Relaxed structures: Sc3ZrSb2

One point defect at a time was put into Sc3ZrSb2: Zr-on-Sc antisite (5-fold site); Zr interstitial. The perfect cell has 24 atoms. Its lattice was held, and the atoms relaxed.

A neutral Zr-on-Sc antisite (5-fold site) in Sc3ZrSb2 (P-4m2), 24-atom cell, relaxed in r2SCAN (VASP):
24
Lattice="0 8.4779 0 -8.4779 0 0 4.2389 4.2389 7.7924" pbc="T T T"
Sc -4.239 0.012 0.015
Zr -6.382 2.119 0.018
Zr -2.096 2.119 0.018
Sc -4.239 4.227 0.015
Zr -6.361 6.358 0.011
Zr -2.117 6.358 0.011
Sb -6.36 4.242 2.179
Sb -2.118 4.242 2.179
Sb -6.36 8.475 2.179
Sb -2.118 8.475 2.179
Sc -4.239 2.119 2.661
Zr 0 2.119 2.659
Sc -4.239 6.358 2.663
Sc 0 6.358 2.66
Sc -2.092 4.21 5.11
Sc 2.092 4.21 5.11
Sc -2.092 8.507 5.11
Sc 2.092 8.507 5.11
Sb -4.239 6.358 5.602
Sb 0 6.358 5.622
Sb -4.239 10.597 5.612
Sb 0 10.597 5.629
Sc -4.239 4.236 7.787
Sc -4.239 8.48 7.787

A neutral Zr-on-Sc antisite (5-fold site) in Sc3ZrSb2 (P-4m2), 24-atom cell, relaxed in PBEsol (VASP):
24
Lattice="0 8.353 0 -8.353 0 0 4.1765 4.1765 7.743" pbc="T T T"
Sc -4.177 0.012 0.009
Zr -6.285 2.088 0.013
Zr -2.068 2.088 0.013
Sc -4.177 4.164 0.009
Zr -6.267 6.265 0.008
Zr -2.086 6.265 0.008
Sb -6.265 4.178 2.158
Sb -2.088 4.178 2.158
Sb -6.265 8.351 2.158
Sb -2.088 8.351 2.158
Sc -4.177 2.088 2.666
Zr 0 2.088 2.666
Sc -4.177 6.265 2.667
Sc 0 6.265 2.663
Sc -2.064 4.151 5.062
Sc 2.064 4.151 5.062
Sc -2.064 8.378 5.062
Sc 2.064 8.378 5.062
Sb -4.176 6.265 5.574
Sb 0 6.265 5.592
Sb -4.177 10.441 5.585
Sb 0 10.441 5.6
Sc -4.177 4.174 7.74
Sc -4.177 8.355 7.74
